Relaxed structures: CdZnO2

In CdZnO2, every Zn atom was replaced by Ca, Co or Cu. Each began in the structure of CdZnO2, and the atoms and the lattice relaxed within its symmetry.

CdCoO2 (P-4m2), spin-polarized, not the ground state, relaxed in LDA (SIESTA):
{"group": "P-4m2", "cell": {"a": 3.443, "c": 4.345}, "sites": [["Cd", "1c", 0.5, 0.5, 0.5], ["Co", "1a", 0, 0, 0], ["O", "2g", 0, 0.5, 0.8085]]}

CdCuO2 (P-4m2), relaxed in LDA (SIESTA):
{"group": "P-4m2", "cell": {"a": 3.77, "c": 3.175}, "sites": [["Cd", "1c", 0.5, 0.5, 0.5], ["Cu", "1a", 0, 0, 0], ["O", "2g", 0, 0.5, 0.8988]]}
